Crystal record: Pb2SnS2Se (Cm)

The starting structure is that of PbS (R3m), with 1/3 of the S replaced by Se and 1/3 of the Pb replaced by Sn in one ordered arrangement.

Method
VASP relaxed the cell in PBE, with PBE PAW potentials (S, Se, Sn_d, Pb_d), a 450 eV cutoff, Gaussian smearing of 0.02 eV. That geometry also served for r2SCAN (VASP). A copy was also relaxed with the machine-learned potential SevenNet-0.

Computing times, on virtual CPUs of a shared server
Method | k-points | One run
PBE (VASP) | 6×6×2 | 67 s on 1 CPU
r2SCAN (VASP) | 6×6×2 | 1.8 min on 1 CPU
SevenNet-0 | n/a | under 1 s on 1 CPU
One run is the wall time to compute the 6-atom cell from scratch, at fixed geometry with those k-points, plus any analysis of its bands, orbitals and charges, which differs between methods.

Spin-orbit coupling is left out of the properties listed below, though the crystal holds Pb. The formation energy's elemental references include the S8 molecule.

Structure
The crystal is monoclinic (Cm). Its primitive cell in POSCAR format:
Pb2SnS2Se
1.0
3.7073 -2.1298 0.0091
3.7073 2.1298 0.0091
0.0221 0 10.4474
S Se Sn Pb
2 1 1 2
Direct
0.96 0.96 0.5016
0.6271 0.6271 0.8333
0.2954 0.2954 0.1781
0.6506 0.6506 0.3523
0.9777 0.9777 0.0049
0.3115 0.3115 0.6742

Sn has 3 S at 2.78 to 2.99 and 3 Se at 3.00 to 3.21 Å.

Stability
The polar vibrations of monochalcogenides of Ge, Sn or Pb are sensitive to the pseudopotential, the basis and, with a narrow gap or none, the k-mesh. Under one functional, two programs can differ on them by tens of cm⁻¹, and even on whether the cell is stable, so a difference between methods needn't come from the functional. At 0 K, PBE finds no imaginary vibration at the zone centre, though SevenNet-0 finds a vibration that is very soft or unstable.

Properties
Band gap (eV): PBE gives 0.40, r2SCAN gives 0.57
Formation energy (eV/atom): PBE gives −0.502, SevenNet-0 gives −0.505
Volume per atom (Å³): PBE gives 27.50, SevenNet-0 gives 27.45
Bulk modulus (GPa): PBE gives 39, SevenNet-0 gives 42
Shear modulus (GPa): PBE gives 22, SevenNet-0 gives 12
Debye temperature from elasticity (K): PBE gives 199, SevenNet-0 gives 148
Highest TO phonon at Γ (cm⁻¹): PBE gives 224, SevenNet-0 gives 219

In PBE the gap is direct.